Relaxed structures: VWO5

In VWO5, a fraction x of the V atoms was replaced by Hf. Every composition used one cell of 14 atoms with 2 of these sites, and the atoms and the lattice relaxed.

VWO5 (P1), spin-polarized, relaxed in r2SCAN (VASP):
14
Lattice="-0.0479 3.7979 3.9328 -0.0467 -3.7979 3.9328 6.0435 -1.8999 0.014" pbc="T T T"
O 4.19 -1.899 1.898
O 1.788 -0.001 1.983
W 4.174 -1.899 3.654
W 4.174 1.899 3.654
O 3.829 -3.798 3.926
O 5.956 -1.9 3.94
O 3.829 0 3.926
O 5.955 1.898 3.94
O 2.194 -1.9 3.955
O 2.194 1.898 3.955
V 1.76 -3.799 4.296
V 1.759 -0.001 4.296
O 4.143 -1.899 5.83
O 1.74 -0.001 5.916

VWO5 (P1), spin-polarized, relaxed in PBEsol (VASP):
14
Lattice="-0.0399 3.8038 3.8219 -0.0408 -3.8036 3.8217 6.067 -1.9011 0.0246" pbc="T T T"
O 4.207 -1.901 1.856
O 1.808 0.001 1.917
W 4.201 -1.901 3.69
W 4.202 1.902 3.69
O 3.837 -3.803 3.78
O 2.184 -1.901 3.839
O 6.018 -1.902 3.833
O 3.837 0 3.78
O 2.184 1.903 3.839
V 1.77 -3.803 4.115
V 1.771 0.001 4.115
O 4.167 -1.901 5.678
O 1.767 0.001 5.739
O 5.978 -1.902 7.654

HfVW2O10 (Cm), spin-polarized, relaxed in PBEsol (VASP):
{"group": "Cm", "cell": {"a": 7.656, "b": 7.574, "c": 6.648, "beta": 105.86}, "sites": [["Hf", "2a", 0.0771, 0, 0.2932], ["O", "2a", 0.0097, 0, 0.9806], ["O", "2a", 0.1571, 0, 0.639], ["O", "2a", 0.1681, 0.5, 0.6827], ["O", "2a", 0.3387, 0.5, 0.3799], ["O", "2a", 0.3594, 0, 0.3853], ["O", "2a", 0.4836, 0, 0.9908], ["O", "4b", 0.0816, 0.2697, 0.298], ["O", "4b", 0.4187, 0.2494, 0.6933], ["V", "2a", 0.0666, 0.5, 0.2706], ["W", "2a", 0.4165, 0.5, 0.6955], ["W", "2a", 0.4225, 0, 0.6997]]}

HfWO5 (P1), relaxed in r2SCAN (VASP):
14
Lattice="-0.3045 3.8468 3.855 0.2589 -3.8449 3.8592 6.6533 -2.3841 0.0593" pbc="T T T"
O 1.596 -0.659 1.872
O 4.706 -2.072 2.001
Hf 2.142 -4.18 3.799
O 2.784 -2.261 3.83
Hf 1.86 -0.334 3.796
O 2.502 1.585 3.828
O 6.801 -5.879 3.888
O 4.553 -4.027 3.911
O 6.519 -2.033 3.886
O 4.271 -0.181 3.909
W 4.739 -1.99 4.084
W 4.458 1.856 4.082
O 1.573 -0.658 5.729
O 4.683 -2.071 5.858

HfWO5 (P1), relaxed in PBEsol (VASP) (doubtful: it relaxed to a cell whose proportions differ from the given one's by over 8%):
14
Lattice="-0.2839 3.8485 3.8396 0.2362 -3.8491 3.8457 6.647 -2.3489 0.058" pbc="T T T"
O 1.594 -0.637 1.872
O 4.694 -2.051 1.993
Hf 2.134 -4.156 3.794
O 2.769 -2.235 3.821
Hf 1.874 -0.307 3.791
O 2.509 1.614 3.818
O 6.773 -5.88 3.879
O 4.533 -4.008 3.893
O 6.513 -2.031 3.876
O 4.273 -0.159 3.89
W 4.728 -1.976 4.045
W 4.468 1.872 4.042
O 1.57 -0.637 5.715
O 4.67 -2.051 5.835
